Relaxed structures: Ta5Pt3

In Ta5Pt3, a fraction x of the Ta atoms was replaced by Ti. Every composition used one cell of 8 atoms with 5 of these sites, and the atoms and the lattice relaxed.

Ta5Pt3 (Cmmm), relaxed in PBEsol (VASP):
{"group": "Cmmm", "cell": {"a": 7.692, "b": 8.342, "c": 4.105}, "sites": [["Pt", "2b", 0, 0.5, 0], ["Pt", "4h", 0.2441, 0, 0.5], ["Ta", "2a", 0, 0, 0], ["Ta", "4e", 0.25, 0.25, 0], ["Ta", "4j", 0, 0.2691, 0.5]]}

Ta4TiPt3 (Cmmm), relaxed in PBEsol (VASP):
{"group": "Cmmm", "cell": {"a": 7.543, "b": 8.372, "c": 4.109}, "sites": [["Pt", "2b", 0, 0.5, 0], ["Pt", "4h", 0.2379, 0, 0.5], ["Ta", "4e", 0.25, 0.25, 0], ["Ta", "4j", 0, 0.2689, 0.5], ["Ti", "2a", 0, 0, 0]]}

Ta2Ti3Pt3 (Cmmm), relaxed in PBEsol (VASP):
{"group": "Cmmm", "cell": {"a": 7.75, "b": 8.134, "c": 3.997}, "sites": [["Pt", "2b", 0, 0.5, 0], ["Pt", "4h", 0.2414, 0, 0.5], ["Ta", "4e", 0.25, 0.25, 0], ["Ti", "2a", 0, 0, 0], ["Ti", "4j", 0, 0.2694, 0.5]]}

TaTi4Pt3 (Cmmm), relaxed in PBEsol (VASP):
{"group": "Cmmm", "cell": {"a": 7.77, "b": 8.09, "c": 3.968}, "sites": [["Pt", "2b", 0, 0.5, 0], ["Pt", "4j", 0, 0.2465, 0.5], ["Ta", "2a", 0, 0, 0], ["Ti", "4e", 0.25, 0.25, 0], ["Ti", "4h", 0.2319, 0.5, 0.5]]}

Ti5Pt3 (Cmmm), relaxed in PBEsol (VASP):
{"group": "Cmmm", "cell": {"a": 7.86, "b": 8.116, "c": 3.856}, "sites": [["Pt", "2b", 0, 0.5, 0], ["Pt", "4j", 0, 0.2416, 0.5], ["Ti", "2a", 0, 0, 0], ["Ti", "4e", 0.25, 0.25, 0], ["Ti", "4h", 0.2328, 0.5, 0.5]]}
